Relaxed structures: TiSi3TaC5

One point defect at a time was put into TiSi3TaC5: C vacancy (site 1 of 5); Ti vacancy; Li interstitial. The perfect cell has 40 atoms. Its lattice was held, and the atoms relaxed.

TiSi3TaC5 (P3m1), relaxed in SOGGA11 (VASP):
{"group": "P3m1", "cell": {"a": 3.189, "c": 13.294}, "sites": [["C", "1a", 0, 0, 0.0543], ["C", "1a", 0, 0, 0.4555], ["C", "1b", "1/3", "2/3", 0.2707], ["C", "1b", "1/3", "2/3", 0.8286], ["C", "1c", "2/3", "1/3", 0.6423], ["Si", "1a", 0, 0, 0.5982], ["Si", "1b", "1/3", "2/3", 0.4104], ["Si", "1c", "2/3", "1/3", 0.7854], ["Ta", "1b", "1/3", "2/3", 0.992], ["Ti", "1a", 0, 0, 0.2126]]}

TiSi3TaC5 (P3m1), relaxed in r2SCAN+SOC (our DFT code):
{"group": "P3m1", "cell": {"a": 3.185, "c": 13.282}, "sites": [["C", "1a", 0, 0, 0.0544], ["C", "1a", 0, 0, 0.4549], ["C", "1b", "1/3", "2/3", 0.2689], ["C", "1b", "1/3", "2/3", 0.8301], ["C", "1c", "2/3", "1/3", 0.6431], ["Si", "1a", 0, 0, 0.5983], ["Si", "1b", "1/3", "2/3", 0.4092], ["Si", "1c", "2/3", "1/3", 0.7871], ["Ta", "1b", "1/3", "2/3", 0.9925], ["Ti", "1a", 0, 0, 0.2114]]}

A neutral C vacancy (site 1 of 5) in TiSi3TaC5 (P3m1), 40-atom cell, relaxed in r2SCAN (our DFT code):
{"group": "P3m1", "cell": {"a": 6.372, "c": 13.273}, "sites": [["C", "1a", 0, 0, 0.2632], ["C", "1a", 0, 0, 0.832], ["C", "1b", "1/3", "2/3", 0.4545], ["C", "1c", "2/3", "1/3", 0.6447], ["C", "3d", 0.1667, 0.3334, 0.6446], ["C", "3d", 0.3327, 0.1664, 0.4546], ["C", "3d", 0.348, 0.174, 0.0486], ["C", "3d", 0.5002, 0.0005, 0.8335], ["C", "3d", 0.5008, 0.0015, 0.2679], ["Si", "1a", 0, 0, 0.4064], ["Si", "1b", "1/3", "2/3", 0.599], ["Si", "1c", "2/3", "1/3", 0.7899], ["Si", "3d", 0.1676, 0.3353, 0.7897], ["Si", "3d", 0.3326, 0.1663, 0.5991], ["Si", "3d", 0.5005, 0.0011, 0.4086], ["Ta", "1a", 0, 0, 0.9921], ["Ta", "3d", 0.0366, 0.5183, 0.996], ["Ti", "1b", "1/3", "2/3", 0.2156], ["Ti", "3d", 0.3366, 0.1683, 0.2067]]}

A neutral C vacancy (site 1 of 5) in TiSi3TaC5 (P3m1), 40-atom cell, relaxed in PBEsol (our DFT code):
{"group": "P3m1", "cell": {"a": 6.356, "c": 13.239}, "sites": [["C", "1a", 0, 0, 0.2626], ["C", "1a", 0, 0, 0.833], ["C", "1b", "1/3", "2/3", 0.4542], ["C", "1c", "2/3", "1/3", 0.6453], ["C", "3d", 0.1667, 0.3334, 0.6449], ["C", "3d", 0.3328, 0.1664, 0.4543], ["C", "3d", 0.3488, 0.1744, 0.0482], ["C", "3d", 0.5, 0, 0.8347], ["C", "3d", 0.5005, 0.001, 0.2666], ["Si", "1a", 0, 0, 0.4061], ["Si", "1b", "1/3", "2/3", 0.5992], ["Si", "1c", "2/3", "1/3", 0.7912], ["Si", "3d", 0.1678, 0.3356, 0.7905], ["Si", "3d", 0.3328, 0.1664, 0.5994], ["Si", "3d", 0.5005, 0.0009, 0.4081], ["Ta", "1a", 0, 0, 0.9927], ["Ta", "3d", 0.0377, 0.5189, 0.9969], ["Ti", "1b", "1/3", "2/3", 0.2129], ["Ti", "3d", 0.3361, 0.1681, 0.2059]]}

A neutral C vacancy (site 1 of 5) in TiSi3TaC5 (P3m1), 40-atom cell, relaxed in SOGGA11 (VASP):
{"group": "P3m1", "cell": {"a": 6.378, "c": 13.294}, "sites": [["C", "1a", 0, 0, 0.2657], ["C", "1a", 0, 0, 0.8302], ["C", "1b", "1/3", "2/3", 0.4549], ["C", "1c", "2/3", "1/3", 0.644], ["C", "3d", 0, 0.5, 0.8315], ["C", "3d", 0.1667, 0.3335, 0.6435], ["C", "3d", 0.3327, 0.1663, 0.4554], ["C", "3d", 0.3475, 0.1737, 0.0487], ["C", "3d", 0.5014, 0.0028, 0.2701], ["Si", "1a", 0, 0, 0.4078], ["Si", "1b", "1/3", "2/3", 0.5987], ["Si", "1c", "2/3", "1/3", 0.7886], ["Si", "3d", 0.1674, 0.3349, 0.7875], ["Si", "3d", 0.3328, 0.1664, 0.599], ["Si", "3d", 0.5008, 0.0016, 0.4101], ["Ta", "1a", 0, 0, 0.9917], ["Ta", "3d", 0.0347, 0.5173, 0.9944], ["Ti", "1b", "1/3", "2/3", 0.2194], ["Ti", "3d", 0.3363, 0.1681, 0.208]]}

A neutral C vacancy (site 1 of 5) in TiSi3TaC5 (P3m1), 40-atom cell, relaxed in r2SCAN+SOC (our DFT code):
{"group": "P3m1", "cell": {"a": 6.371, "c": 13.282}, "sites": [["C", "1a", 0, 0, 0.2634], ["C", "1a", 0, 0, 0.8321], ["C", "1b", "1/3", "2/3", 0.4546], ["C", "1c", "2/3", "1/3", 0.6447], ["C", "3d", 0.1667, 0.3334, 0.6446], ["C", "3d", 0.3327, 0.1664, 0.4546], ["C", "3d", 0.3478, 0.1739, 0.0486], ["C", "3d", 0.5003, 0.0005, 0.8335], ["C", "3d", 0.5007, 0.0015, 0.2679], ["Si", "1a", 0, 0, 0.4065], ["Si", "1b", "1/3", "2/3", 0.599], ["Si", "1c", "2/3", "1/3", 0.7899], ["Si", "3d", 0.1676, 0.3353, 0.7897], ["Si", "3d", 0.3326, 0.1663, 0.5991], ["Si", "3d", 0.5005, 0.0011, 0.4087], ["Ta", "1a", 0, 0, 0.9922], ["Ta", "3d", 0.0364, 0.5182, 0.9959], ["Ti", "1b", "1/3", "2/3", 0.2154], ["Ti", "3d", 0.3364, 0.1682, 0.2067]]}

A neutral Ti vacancy in TiSi3TaC5 (P3m1), 40-atom cell, relaxed in r2SCAN (our DFT code):
{"group": "P3m1", "cell": {"a": 6.372, "c": 13.273}, "sites": [["C", "1a", 0, 0, 0.2718], ["C", "1a", 0, 0, 0.8316], ["C", "1b", "1/3", "2/3", 0.045], ["C", "1b", "1/3", "2/3", 0.4554], ["C", "1c", "2/3", "1/3", 0.644], ["C", "3d", 0.1667, 0.3334, 0.644], ["C", "3d", 0.3324, 0.1662, 0.0515], ["C", "3d", 0.3334, 0.1667, 0.4563], ["C", "3d", 0.5004, 0.0008, 0.831], ["C", "3d", 0.5052, 0.0105, 0.2695], ["Si", "1a", 0, 0, 0.4106], ["Si", "1b", "1/3", "2/3", 0.5979], ["Si", "1c", "2/3", "1/3", 0.7862], ["Si", "3d", 0.0023, 0.5012, 0.4084], ["Si", "3d", 0.167, 0.3341, 0.7867], ["Si", "3d", 0.3339, 0.1669, 0.5981], ["Ta", "1a", 0, 0, 0.9931], ["Ta", "3d", 0.0023, 0.5011, 0.9922], ["Ti", "3d", 0.3322, 0.1661, 0.2136]]}

A neutral Ti vacancy in TiSi3TaC5 (P3m1), 40-atom cell, relaxed in PBEsol (our DFT code):
{"group": "P3m1", "cell": {"a": 6.356, "c": 13.239}, "sites": [["C", "1a", 0, 0, 0.2707], ["C", "1a", 0, 0, 0.8319], ["C", "1b", "1/3", "2/3", 0.0485], ["C", "1b", "1/3", "2/3", 0.4549], ["C", "1c", "2/3", "1/3", 0.6441], ["C", "3d", 0.1667, 0.3334, 0.6439], ["C", "3d", 0.3328, 0.1664, 0.0521], ["C", "3d", 0.3337, 0.1668, 0.4558], ["C", "3d", 0.5003, 0.0006, 0.8315], ["C", "3d", 0.5043, 0.0086, 0.2682], ["Si", "1a", 0, 0, 0.4102], ["Si", "1b", "1/3", "2/3", 0.598], ["Si", "1c", "2/3", "1/3", 0.7871], ["Si", "3d", 0.0023, 0.5011, 0.4079], ["Si", "3d", 0.167, 0.3341, 0.7874], ["Si", "3d", 0.3339, 0.167, 0.5983], ["Ta", "1a", 0, 0, 0.9933], ["Ta", "3d", 0.0033, 0.5016, 0.9926], ["Ti", "3d", 0.3319, 0.166, 0.2124]]}

A neutral Ti vacancy in TiSi3TaC5 (P3m1), 40-atom cell, relaxed in SOGGA11 (VASP):
{"group": "P3m1", "cell": {"a": 6.378, "c": 13.294}, "sites": [["C", "1a", 0, 0, 0.2734], ["C", "1a", 0, 0, 0.8298], ["C", "1b", "1/3", "2/3", 0.048], ["C", "1b", "1/3", "2/3", 0.4558], ["C", "1c", "2/3", "1/3", 0.6433], ["C", "3d", 0.1667, 0.3334, 0.6431], ["C", "3d", 0.3326, 0.1663, 0.0519], ["C", "3d", 0.3336, 0.1668, 0.4566], ["C", "3d", 0.5003, 0.0006, 0.8295], ["C", "3d", 0.5039, 0.0079, 0.2708], ["Si", "1a", 0, 0, 0.4117], ["Si", "1b", "1/3", "2/3", 0.5978], ["Si", "1c", "2/3", "1/3", 0.7851], ["Si", "3d", 0.0024, 0.5012, 0.4095], ["Si", "3d", 0.167, 0.3341, 0.7853], ["Si", "3d", 0.334, 0.167, 0.5981], ["Ta", "1a", 0, 0, 0.9924], ["Ta", "3d", 0.0026, 0.5013, 0.9919], ["Ti", "3d", 0.3319, 0.1659, 0.214]]}

A neutral Ti vacancy in TiSi3TaC5 (P3m1), 40-atom cell, relaxed in r2SCAN+SOC (our DFT code):
{"group": "P3m1", "cell": {"a": 6.371, "c": 13.282}, "sites": [["C", "1a", 0, 0, 0.2719], ["C", "1a", 0, 0, 0.8316], ["C", "1b", "1/3", "2/3", 0.0447], ["C", "1b", "1/3", "2/3", 0.4554], ["C", "1c", "2/3", "1/3", 0.644], ["C", "3d", 0.1667, 0.3334, 0.644], ["C", "3d", 0.3325, 0.1662, 0.0514], ["C", "3d", 0.3334, 0.1667, 0.4564], ["C", "3d", 0.5004, 0.0009, 0.831], ["C", "3d", 0.5055, 0.011, 0.2697], ["Si", "1a", 0, 0, 0.4106], ["Si", "1b", "1/3", "2/3", 0.5979], ["Si", "1c", "2/3", "1/3", 0.7862], ["Si", "3d", 0.0022, 0.5011, 0.4085], ["Si", "3d", 0.167, 0.3341, 0.7866], ["Si", "3d", 0.3339, 0.1669, 0.5981], ["Ta", "1a", 0, 0, 0.993], ["Ta", "3d", 0.0022, 0.5011, 0.992], ["Ti", "3d", 0.3322, 0.1661, 0.2134]]}

A neutral Li interstitial in TiSi3TaC5 (P3m1), 40-atom cell, relaxed in r2SCAN (our DFT code):
{"group": "P3m1", "cell": {"a": 6.372, "c": 13.273}, "sites": [["C", "1a", 0, 0, 0.0502], ["C", "1a", 0, 0, 0.4531], ["C", "1b", "1/3", "2/3", 0.6424], ["C", "1c", "2/3", "1/3", 0.2677], ["C", "1c", "2/3", "1/3", 0.8272], ["C", "3d", 0.1658, 0.3315, 0.2645], ["C", "3d", 0.1668, 0.3337, 0.8271], ["C", "3d", 0.3325, 0.1663, 0.6424], ["C", "3d", 0.5003, 0.0005, 0.4535], ["C", "3d", 0.5004, 0.0008, 0.0527], ["Li", "1b", "1/3", "2/3", 0.499], ["Si", "1a", 0, 0, 0.5971], ["Si", "1b", "1/3", "2/3", 0.7878], ["Si", "1c", "2/3", "1/3", 0.4061], ["Si", "3d", 0.1611, 0.3221, 0.4016], ["Si", "3d", 0.3329, 0.1665, 0.788], ["Si", "3d", 0.5046, 0.0091, 0.6003], ["Ta", "1c", "2/3", "1/3", 0.9909], ["Ta", "3d", 0.1675, 0.3349, 0.9905], ["Ti", "1a", 0, 0, 0.204], ["Ti", "3d", 0.5007, 0.0015, 0.2071]]}

A neutral Li interstitial in TiSi3TaC5 (P3m1), 40-atom cell, relaxed in PBEsol (our DFT code):
{"group": "P3m1", "cell": {"a": 6.356, "c": 13.239}, "sites": [["C", "1a", 0, 0, 0.05], ["C", "1a", 0, 0, 0.4531], ["C", "1b", "1/3", "2/3", 0.6427], ["C", "1c", "2/3", "1/3", 0.267], ["C", "1c", "2/3", "1/3", 0.8279], ["C", "3d", 0.1658, 0.3315, 0.2635], ["C", "3d", 0.1669, 0.3337, 0.8279], ["C", "3d", 0.3322, 0.1661, 0.6427], ["C", "3d", 0.5002, 0.0004, 0.4533], ["C", "3d", 0.5004, 0.0008, 0.0527], ["Li", "1b", "1/3", "2/3", 0.499], ["Si", "1a", 0, 0, 0.5974], ["Si", "1b", "1/3", "2/3", 0.7882], ["Si", "1c", "2/3", "1/3", 0.4061], ["Si", "3d", 0.1611, 0.3223, 0.4013], ["Si", "3d", 0.3329, 0.1665, 0.7885], ["Si", "3d", 0.5045, 0.009, 0.6006], ["Ta", "1c", "2/3", "1/3", 0.991], ["Ta", "3d", 0.1675, 0.335, 0.9907], ["Ti", "1a", 0, 0, 0.2033], ["Ti", "3d", 0.5009, 0.0017, 0.2065]]}

A neutral Li interstitial in TiSi3TaC5 (P3m1), 40-atom cell, relaxed in SOGGA11 (VASP):
{"group": "P3m1", "cell": {"a": 6.378, "c": 13.294}, "sites": [["C", "1a", 0, 0, 0.0499], ["C", "1a", 0, 0, 0.4541], ["C", "1b", "1/3", "2/3", 0.6427], ["C", "1c", "2/3", "1/3", 0.2692], ["C", "1c", "2/3", "1/3", 0.8258], ["C", "3d", 0.1655, 0.331, 0.2659], ["C", "3d", 0.1668, 0.3337, 0.826], ["C", "3d", 0.3323, 0.1661, 0.6421], ["C", "3d", 0.5004, 0.0007, 0.0523], ["C", "3d", 0.501, 0.002, 0.4541], ["Li", "1b", "1/3", "2/3", 0.4987], ["Si", "1a", 0, 0, 0.5972], ["Si", "1b", "1/3", "2/3", 0.786], ["Si", "1c", "2/3", "1/3", 0.4073], ["Si", "3d", 0.1603, 0.3206, 0.4025], ["Si", "3d", 0.3327, 0.1663, 0.7863], ["Si", "3d", 0.5049, 0.0099, 0.6006], ["Ta", "1c", "2/3", "1/3", 0.9902], ["Ta", "3d", 0.1673, 0.3347, 0.99], ["Ti", "1a", 0, 0, 0.2046], ["Ti", "3d", 0.5007, 0.0015, 0.2079]]}

A neutral Li interstitial in TiSi3TaC5 (P3m1), 40-atom cell, relaxed in r2SCAN+SOC (our DFT code):
{"group": "P3m1", "cell": {"a": 6.371, "c": 13.282}, "sites": [["C", "1a", 0, 0, 0.0504], ["C", "1a", 0, 0, 0.4531], ["C", "1b", "1/3", "2/3", 0.6424], ["C", "1c", "2/3", "1/3", 0.2677], ["C", "1c", "2/3", "1/3", 0.8273], ["C", "3d", 0.1658, 0.3317, 0.2645], ["C", "3d", 0.1669, 0.3337, 0.8272], ["C", "3d", 0.3325, 0.1663, 0.6425], ["C", "3d", 0.5003, 0.0006, 0.4535], ["C", "3d", 0.5003, 0.0007, 0.0526], ["Li", "1b", "1/3", "2/3", 0.499], ["Si", "1a", 0, 0, 0.5971], ["Si", "1b", "1/3", "2/3", 0.7877], ["Si", "1c", "2/3", "1/3", 0.4061], ["Si", "3d", 0.1611, 0.3222, 0.4016], ["Si", "3d", 0.3329, 0.1665, 0.788], ["Si", "3d", 0.5046, 0.0091, 0.6003], ["Ta", "1c", "2/3", "1/3", 0.9908], ["Ta", "3d", 0.1673, 0.3347, 0.9905], ["Ti", "1a", 0, 0, 0.2041], ["Ti", "3d", 0.5007, 0.0015, 0.207]]}
